Computed properties of Cd2Zn5Te7 (R3m)

This crystal was built from Cd2Zn5S7 (R3m; itself made from ZnS by substitution) by replacing S by Te.

Our DFT code relaxed the cell in r2SCAN, with our DFT code's soft PAW datasets, plane waves to 500 eV, Gaussian smearing of 0.02 eV. That geometry also served for the hybrid HSE06 (our DFT code).

Computing times, on virtual CPUs of a shared AMD EPYC server
Method | k-points | One run
r2SCAN (our DFT code) | 6×6×6 | 2 min on 2 CPUs
mBEEF (VASP) | 6×6×6 | not given
r2SCAN+D3(BJ)-ATM (our DFT code) | 6×6×6 | 68 s on 2 CPUs
HSE12s (our DFT code) | 3×3×3 | 86 s on 4 CPUs
HSE06 (our DFT code) | 3×3×3 | 51 s on 4 CPUs
One run is the wall time to compute the 14-atom cell from scratch, at fixed geometry with those k-points, plus any analysis of its bands, orbitals and charges, which differs between methods.

Spin-orbit coupling is left out of the properties listed below, though the crystal holds Te. For the thermal conductivity, force constants were fitted to randomly displaced supercells, with k-meshes of their own, for the phonons' Boltzmann equation with three-phonon, four-phonon and isotope scattering. The crystal is perfect, ordered and at its 0 K volume, and conduction and scattering by electrons are left out. With r2SCAN or PBEsol, half of about 90 measured crystals came within a fifth and nine in ten within a factor of 2, not counting the softest and most anharmonic, for which no value is given. Where no program gave Born charges under r2SCAN, PBEsol's were used, which in eleven tests changed a value by up to 4%. A random alloy can conduct several times less than an ordered one, and tens of times less if its masses differ widely. A learned potential lacks long-range dipole forces, and is typically 10 to 25% from DFT.

Method | Band gap (eV) | Formation energy (eV/atom) | Volume per atom (Å³) | Mean lattice thermal conductivity at 300 K (W/(m K))
r2SCAN | 1.35 | −0.544 | 30.42 | 5.36
HSE06 | 1.81 | n/a | n/a | n/a

In r2SCAN the gap is direct; the valence edge is mainly Te p; the conduction edge is mainly Zn s and Te s. Local-orbital vdW-DF in the program SIESTA disagrees on the band gap, giving 0.57 eV. PBEsol in our DFT code disagrees on the formation energy, giving −0.376 eV/atom.

At 0 K, r2SCAN finds no imaginary vibration at the zone centre, though PBEsol in our DFT code finds a vibration that is very soft or unstable.

data_Cd2Zn5Te7
_symmetry_space_group_name_H-M 'R3m'
_symmetry_Int_Tables_number 160
_cell_length_a 4.398
_cell_length_b 4.398
_cell_length_c 76.279
_cell_angle_alpha 90
_cell_angle_beta 90
_cell_angle_gamma 120
loop_
_atom_site_label
_atom_site_fract_x
_atom_site_fract_y
_atom_site_fract_z
Te1 0 0 0.0364
Te2 0 0 0.7488
Te3 0 0 0.4674
Te4 0 0 0.8468
Te5 0 0 0.5595
Te6 0 0 0.9387
Te7 0 0 0.3179
Zn1 0 0 0.7142
Zn2 0 0 0.8119
Zn3 0 0 0.5247
Zn4 0 0 0.904
Zn5 0 0 0.2832
Cd1 0 0 0.9995
Cd2 0 0 0.4304